Relaxed structures: ZrTa3Si4

In ZrTa3Si4, every Zr atom was replaced by V, Nb or Hf. Each began in the structure of ZrTa3Si4, and the atoms and the lattice relaxed within its symmetry.

VTa3Si4 (Pmm2), relaxed in LDA (VASP):
{"group": "Pmm2", "cell": {"a": 3.141, "b": 7.886, "c": 4.766}, "sites": [["Si", "2g", 0, 0.2397, 0.6067], ["Si", "2h", 0.5, 0.2468, 0.1328], ["Ta", "1a", 0, 0, 0.9818], ["Ta", "1b", 0, 0.5, 0.9783], ["Ta", "1d", 0.5, 0.5, 0.4842], ["V", "1c", 0.5, 0, 0.4828]]}

NbTa3Si4 (Pmm2), relaxed in LDA (VASP):
{"group": "Pmm2", "cell": {"a": 3.198, "b": 7.963, "c": 4.842}, "sites": [["Nb", "1c", 0.5, 0, 0.4823], ["Si", "2g", 0, 0.2497, 0.6198], ["Si", "2h", 0.5, 0.2499, 0.1197], ["Ta", "1a", 0, 0, 0.9823], ["Ta", "1b", 0, 0.5, 0.9813], ["Ta", "1d", 0.5, 0.5, 0.4812]]}

HfTa3Si4 (Pmm2), unstable to distortion according to a learned potential, relaxed in LDA (VASP):
{"group": "Pmm2", "cell": {"a": 3.277, "b": 7.989, "c": 4.821}, "sites": [["Hf", "1c", 0.5, 0, 0.4914], ["Si", "2g", 0, 0.2559, 0.6183], ["Si", "2h", 0.5, 0.2497, 0.1076], ["Ta", "1a", 0, 0, 0.9875], ["Ta", "1b", 0, 0.5, 0.9898], ["Ta", "1d", 0.5, 0.5, 0.4854]]}

NbTa3Si4 (Pmm2), held on the lattice of ZrTa3Si4, relaxed in LDA (VASP):
{"group": "Pmm2", "cell": {"a": 3.384, "b": 7.839, "c": 4.796}, "sites": [["Nb", "1c", 0.5, 0, 0.4915], ["Si", "2g", 0, 0.2499, 0.6111], ["Si", "2h", 0.5, 0.2498, 0.1095], ["Ta", "1a", 0, 0, 0.9922], ["Ta", "1b", 0, 0.5, 0.9908], ["Ta", "1d", 0.5, 0.5, 0.4903]]}
